Tetragonal Lu2MnO4 from first principles

The starting structure is that of Bi2CuO4 (P4/ncc), with Cu replaced by Mn, and Bi replaced by Lu.

Method
VASP relaxed the atoms and the lattice in PBE+U, with PBE PAW potentials (O, Mn_pv, Lu_3), a 520 eV cutoff, Gaussian smearing of 0.05 eV, U = 3.9 eV on Mn d and 3×3×4 k-points along the computed cell's own vectors. r2SCAN was run once at that geometry, with no U, from the same starting spins. The spins are collinear and spin–orbit coupling is left out, so no moment has an orbital part. An atom's moment is the part within a sphere round it, so the atoms' moments needn't add up to the cell's. In a test, such moments on V to Ni lay typically 0.2 to 0.4 μB from measured ordered moments. In a test, a search of spin orders like the one below ended with antiparallel spins for three in four known antiferromagnets, and with parallel ones for seven in eight ferromagnets.

Computing times, on virtual CPUs of a shared Intel Xeon server
Method | k-points | Work | Runs | Total CPU time
PBE+U (VASP) | 3×3×4 | 1 cell of 28 atoms, relaxed | 14 | 6 h
r2SCAN (VASP) | 3×3×4 | 1 cell of 28 atoms, fixed geometry | 1 | 53 min
A total includes any relaxation, mostly from another method's geometry, and further runs for band edges, spin states, other properties or references, whose cells and meshes can differ.

A machine-learned potential finds that the relaxed structure, once disturbed, distorts and gains about 7 meV per atom or more. With the Lu_3 pseudopotential, Lu's bonds to O and F come out up to about 1% shorter than in all-electron runs with the same functional, and volumes up to 4% smaller. The PBE+U formation energy is against the pure elements, each relaxed by the same method but with no U on Mn. It includes the fitted corrections of Wang et al. (2021) that the Materials Project uses: −0.687 eV for each O and −1.668 eV for each Mn. In a test on known compounds, such values lay typically 0.05 eV per atom from measured enthalpies, and over 0.18 in one case of ten. It doesn't show whether the crystal is stable against other compounds.

Results
Property | Method and value
Net spin moment of the 28-atom cell | PBE+U gives 0.00 μB, r2SCAN gives 0.00 μB
Formation energy | PBE+U gives −3.314 eV/atom
Volume | PBE+U gives 13.10 Å³ per atom

In PBE+U the state given has antiparallel spins that cancel, and a gap at the computed k-points. Its spins started with sizes of 5 μB on Mn. The crystal was first relaxed from a start with parallel spins, and two other patterns of signs were then tried at that geometry. The lower lay 79 meV per atom of Mn below the first state, so it was relaxed in its turn and is the one given. The first had parallel spins, with a net moment of 17.00 μB for this cell. An order that wasn't tried may lie lower. The relaxation kept the symmetry of the atoms and their starting spins. Any distortions of under 0.02 Å were then averaged out.

Structure
The crystal is tetragonal (P4/ncc). Its 28-atom cell in fractional coordinates:
a, b, c = 7.914, 7.914, 5.857 Å; α, β, γ = 90°, 90°, 90°
O 0.5737 0.7544 0.9129
O 0.2544 0.9263 0.9129
O 0.7456 0.0737 0.9129
O 0.4263 0.2456 0.9129
O 0.9263 0.2544 0.5871
O 0.0737 0.7456 0.5871
O 0.7544 0.5737 0.5871
O 0.2456 0.4263 0.5871
O 0.9263 0.7456 0.0871
O 0.2456 0.5737 0.0871
O 0.7544 0.4263 0.0871
O 0.0737 0.2544 0.0871
O 0.5737 0.2456 0.4129
O 0.4263 0.7544 0.4129
O 0.7456 0.9263 0.4129
O 0.2544 0.0737 0.4129
Mn 0 0.5 0.0112
Mn 0.5 0 0.4888
Mn 0.5 0 0.9888
Mn 0 0.5 0.5112
Lu 0.6762 0.6762 0.25
Lu 0.1762 0.8238 0.25
Lu 0.8238 0.1762 0.25
Lu 0.3238 0.3238 0.25
Lu 0.8238 0.8238 0.75
Lu 0.3238 0.6762 0.75
Lu 0.6762 0.3238 0.75
Lu 0.1762 0.1762 0.75

Spin moments in μB, in the same order of atoms:
PBE+U: −0.02 −0.02 −0.02 −0.02 −0.02 −0.02 −0.02 −0.02 0.02 0.02 0.02 0.02 0.02 0.02 0.02 0.02 4.46 4.46 −4.46 −4.46 0.00 0.00 0.00 0.00 0.00 0.00 0.00 0.00
r2SCAN: −0.04 −0.04 −0.04 −0.04 −0.04 −0.04 −0.04 −0.04 0.04 0.04 0.04 0.04 0.04 0.04 0.04 0.04 4.32 4.32 −4.32 −4.32 0.00 0.00 0.00 0.00 0.00 0.00 0.00 0.00